Relaxed structures: B2ClBr5

In B2ClBr5, every B atom was replaced by Al or Ga. Each began in the structure of B2ClBr5, and the atoms and the lattice relaxed within its symmetry.

B2ClBr5 (Pm), relaxed in rev-vdW-DF2 (VASP):
{"group": "Pm", "cell": {"a": 6.349, "b": 6.707, "c": 6.372, "beta": 119.83}, "sites": [["B", "1a", 0.0036, 0, 0.0028], ["B", "1b", 0.6713, 0.5, 0.3309], ["Br", "1a", 0.0207, 0, 0.7118], ["Br", "1a", 0.2941, 0, 0.3101], ["Br", "1a", 0.6952, 0, 0.9868], ["Br", "1b", 0.3797, 0.5, 0.0231], ["Br", "1b", 0.6488, 0.5, 0.6194], ["Cl", "1b", 0.9536, 0.5, 0.3479]]}

B2ClBr5 (Pm), relaxed in r2SCAN+D3(BJ) (VASP):
{"group": "Pm", "cell": {"a": 6.374, "b": 6.758, "c": 6.396, "beta": 119.86}, "sites": [["B", "1a", 0.0033, 0, 0.0024], ["B", "1b", 0.6713, 0.5, 0.3313], ["Br", "1a", 0.0207, 0, 0.7144], ["Br", "1a", 0.291, 0, 0.3071], ["Br", "1a", 0.6975, 0, 0.9859], ["Br", "1b", 0.3829, 0.5, 0.0258], ["Br", "1b", 0.6486, 0.5, 0.6167], ["Cl", "1b", 0.9516, 0.5, 0.349]]}

Al2ClBr5 (Pm), relaxed in rev-vdW-DF2 (VASP):
{"group": "Pm", "cell": {"a": 6.679, "b": 6.617, "c": 6.734, "beta": 119.72}, "sites": [["Al", "1a", 0.008, 0, 0.0005], ["Al", "1b", 0.3333, 0.5, 0.667], ["Br", "1a", 0.3444, 0, 0.3325], ["Br", "1a", 0.6718, 0, 0.0021], ["Br", "1a", 0.9999, 0, 0.6623], ["Br", "1b", 0.3359, 0.5, 0.0027], ["Br", "1b", 0.9957, 0.5, 0.3367], ["Cl", "1b", 0.6452, 0.5, 0.6635]]}

Al2ClBr5 (Pm), relaxed in r2SCAN+D3(BJ) (VASP):
{"group": "Pm", "cell": {"a": 6.701, "b": 6.653, "c": 6.736, "beta": 119.74}, "sites": [["Al", "1a", 0.006, 0, 0], ["Al", "1b", 0.6675, 0.5, 0.3326], ["Br", "1a", 0.0099, 0, 0.671], ["Br", "1a", 0.3328, 0, 0.3339], ["Br", "1a", 0.6729, 0, 0.9991], ["Br", "1b", 0.3377, 0.5, 0.0011], ["Br", "1b", 0.662, 0.5, 0.6606], ["Cl", "1b", 0.9783, 0.5, 0.3345]]}

Ga2ClBr5 (Pm), relaxed in rev-vdW-DF2 (VASP):
{"group": "Pm", "cell": {"a": 6.693, "b": 6.639, "c": 6.727, "beta": 119.61}, "sites": [["Br", "1a", 0.0122, 0, 0.6653], ["Br", "1a", 0.3393, 0, 0.3435], ["Br", "1a", 0.664, 0, 0.9986], ["Br", "1b", 0.3315, 0.5, 0.9911], ["Br", "1b", 0.6603, 0.5, 0.6668], ["Cl", "1b", 0.9873, 0.5, 0.3348], ["Ga", "1a", 0.0062, 0, 0.0013], ["Ga", "1b", 0.6662, 0.5, 0.3314]]}

Ga2ClBr5 (Pm), relaxed in r2SCAN+D3(BJ) (VASP):
{"group": "Pm", "cell": {"a": 6.699, "b": 6.642, "c": 6.727, "beta": 119.65}, "sites": [["Br", "1a", 0.0101, 0, 0.6671], ["Br", "1a", 0.3365, 0, 0.3388], ["Br", "1a", 0.6682, 0, 0.9994], ["Br", "1b", 0.3341, 0.5, 0.9959], ["Br", "1b", 0.6624, 0.5, 0.6651], ["Cl", "1b", 0.9834, 0.5, 0.3336], ["Ga", "1a", 0.006, 0, 0.0006], ["Ga", "1b", 0.6664, 0.5, 0.3321]]}
